Relaxed structures: Sr2CuAsO6

In Sr2CuAsO6, one As atom in 4 was replaced by In or Sn. All runs used one cell of 40 atoms, in which the atoms and the lattice relaxed.

In substituting for As in Sr2CuAsO6 (Fm-3m), 1 in 4, relaxed in PBEsol (VASP):
{"group": "Pm-3m", "cell": {"a": 7.753}, "sites": [["As", "3d", 0, 0, 0.5], ["Cu", "1a", 0, 0, 0], ["Cu", "3c", 0, 0.5, 0.5], ["In", "1b", 0.5, 0.5, 0.5], ["O", "6e", 0, 0, 0.257], ["O", "6f", 0.234, 0.5, 0.5], ["O", "12h", 0, 0.239, 0.5], ["Sr", "8g", 0.2482, 0.2482, 0.2482]]}

Sn substituting for As in Sr2CuAsO6 (Fm-3m), 1 in 4, relaxed in PBEsol (VASP):
{"group": "Pm-3m", "cell": {"a": 7.738}, "sites": [["As", "3d", 0, 0, 0.5], ["Cu", "1a", 0, 0, 0], ["Cu", "3c", 0, 0.5, 0.5], ["O", "6e", 0, 0, 0.2567], ["O", "6f", 0.2393, 0.5, 0.5], ["O", "12h", 0, 0.2394, 0.5], ["Sn", "1b", 0.5, 0.5, 0.5], ["Sr", "8g", 0.2473, 0.2473, 0.2473]]}
